Co2Fe5Pd (I4/mmm)

Co2Fe5Pd was modelled from CoPd3 (P4/mmm) by replacing 83.3% of the Pd by Fe in an ordered pattern.

How was it computed?
Structure relaxed by r2SCAN in our DFT code. Also run on that structure: PBEsol+SOC (VASP). Relaxed separately: the hybrid HSEsol (our DFT code) and PBEsol (our DFT code).

Computing times, on virtual CPUs of a shared AMD EPYC server
Method | k-points | One run
r2SCAN (our DFT code) | 9×9×9 | 2.7 min on 1 CPU
PBEsol (our DFT code) | 9×9×9 | 1.8 min on 1 CPU
PBEsol+SOC (VASP) | 9×9×9 | not given
HSEsol (our DFT code) | 7×7×7 | 69 s on 12 CPUs
RPA@PBEsol (VASP) | n/a | not given
PBEsol+DMFT (w2dynamics) | 8×8×8 | not given
One run is the wall time to compute the 8-atom cell from scratch, at fixed geometry with those k-points, plus any analysis of its bands, orbitals and charges, which differs between methods. The RPA's time for a cell covers about twenty starts of its program, on the primitive cell and several k-meshes, which count as one run. DMFT's k-points and times are for primitive cells, which can have fewer atoms, and one run covers its bands and all the iterations of its loop.

The cell's proportions changed by 35% as it relaxed. r2SCAN tends to overstate a metal's moments. HSEsol tends to make a metal's bands too wide and its moments too large, so a GGA is often nearer to measurement. HSEsol is HSE06's screened hybrid on PBEsol in place of PBE. The density of states is a broadened average over interpolated bands, and can be 20% or more from the value at the Fermi level itself. Bulk Co2Fe5Pd was computed with parallel spins. At its relaxed geometry under PBEsol, the lower of two antiparallel starts ends about 70 meV per magnetic atom higher, and no other order was tried.

Where are the atoms?
The crystal is tetragonal (I4/mmm). Its primitive cell in POSCAR format:
Co2Fe5Pd
1.0
2.8911 -2.8911 0
2.8911 2.8911 0
-2.8911 0 5.8177
Co Fe Pd
2 5 1
Direct
0 0 0
0.5 0.5 0
0.25 0.25 0.5
0.1186 0.6186 0.2373
0.6186 0.1186 0.2373
0.3814 0.8814 0.7627
0.8814 0.3814 0.7627
0.75 0.75 0.5

What does the calculation predict?
Property | r2SCAN | HSEsol | PBEsol | PBEsol+SOC
Formation energy (eV/atom) | −0.104 | n/a | 0.049 | n/a
Spin moment per atom (μB) | 2.35 | 2.49 | 2.17 | 2.19
Volume per atom (Å³) | 12.16 | 12.13 | 11.68 | n/a
Bulk modulus (GPa) | n/a | n/a | 208 | n/a
Density of states within 0.4 eV of E_F (states/eV per atom) | 0.60 | 0.25 | 0.88 | 0.90
Shear modulus (GPa) | n/a | n/a | 74 | n/a

It has no band gap in r2SCAN, and the states at the Fermi level are mainly Fe d. It has none in HSEsol either. Dynamical mean-field theory (PBEsol+DMFT in w2dynamics; U = 7.3 eV and J = 0.88 eV on Co d; U = 6.6 eV and J = 0.82 eV on Fe d; U = 5.1 eV and J = 0.7 eV on Pd d) describes the paramagnet at 600 K. Such results depend on U and J. The paramagnet is a bad metal, in which d electrons of Fe scatter too strongly to form quasiparticles, so it has no mass enhancement. It has unscreened d moments of up to 2.5 μB.

What is known of its stability?
At 0 K, r2SCAN finds no imaginary vibration at the zone centre. The RPA's numerical error is about 5 meV per atom in a crystal with a clear gap and 15 in one without (40 in a magnetic metal), or at times three times that, so it doesn't resolve smaller differences. Its formation energies count from magnetic elements whose own energies can be 0.1 to 0.2 eV per atom off. In RPA@PBEsol (VASP), at the r2SCAN geometry and so with some strain energy, this crystal's formation energy from the elements is −0.104 eV/atom.